Relaxed structures: RePd5Si

In RePd5Si, every Si atom was replaced by Ge, Sn or Pb. Each began in the structure of RePd5Si, and the atoms and the lattice relaxed within its symmetry.

RePd5Si (P4/mmm), spin-polarized, relaxed in r2SCAN (VASP):
{"group": "P4/mmm", "cell": {"a": 3.939, "c": 6.833}, "sites": [["Pd", "1c", 0.5, 0.5, 0], ["Pd", "4i", 0, 0.5, 0.2898], ["Re", "1a", 0, 0, 0], ["Si", "1d", 0.5, 0.5, 0.5]]}

RePd5Si (P4/mmm), spin-polarized, relaxed in PBEsol (VASP):
{"group": "P4/mmm", "cell": {"a": 3.895, "c": 6.787}, "sites": [["Pd", "1c", 0.5, 0.5, 0], ["Pd", "4i", 0, 0.5, 0.2866], ["Re", "1a", 0, 0, 0], ["Si", "1d", 0.5, 0.5, 0.5]]}

RePd5Ge (P4/mmm), relaxed in PBEsol (VASP):
{"group": "P4/mmm", "cell": {"a": 3.88, "c": 7.033}, "sites": [["Ge", "1d", 0.5, 0.5, 0.5], ["Pd", "1c", 0.5, 0.5, 0], ["Pd", "4i", 0, 0.5, 0.2743], ["Re", "1a", 0, 0, 0]]}

RePd5Sn (P4/mmm), relaxed in PBEsol (VASP):
{"group": "P4/mmm", "cell": {"a": 3.854, "c": 7.674}, "sites": [["Pd", "1c", 0.5, 0.5, 0], ["Pd", "4i", 0, 0.5, 0.2493], ["Re", "1a", 0, 0, 0], ["Sn", "1d", 0.5, 0.5, 0.5]]}

RePd5Pb (P4/mmm), relaxed in PBEsol (VASP):
{"group": "P4/mmm", "cell": {"a": 3.848, "c": 7.979}, "sites": [["Pb", "1d", 0.5, 0.5, 0.5], ["Pd", "1c", 0.5, 0.5, 0], ["Pd", "4i", 0, 0.5, 0.2388], ["Re", "1a", 0, 0, 0]]}

RePd5Ge (P4/mmm), held on the lattice of RePd5Si, spin-polarized, relaxed in r2SCAN (VASP):
{"group": "P4/mmm", "cell": {"a": 3.939, "c": 6.833}, "sites": [["Ge", "1d", 0.5, 0.5, 0.5], ["Pd", "1c", 0.5, 0.5, 0], ["Pd", "4i", 0, 0.5, 0.2815], ["Re", "1a", 0, 0, 0]]}

RePd5Ge (P4/mmm), held on the lattice of RePd5Si, spin-polarized, relaxed in PBEsol (VASP):
{"group": "P4/mmm", "cell": {"a": 3.895, "c": 6.787}, "sites": [["Ge", "1d", 0.5, 0.5, 0.5], ["Pd", "1c", 0.5, 0.5, 0], ["Pd", "4i", 0, 0.5, 0.2776], ["Re", "1a", 0, 0, 0]]}
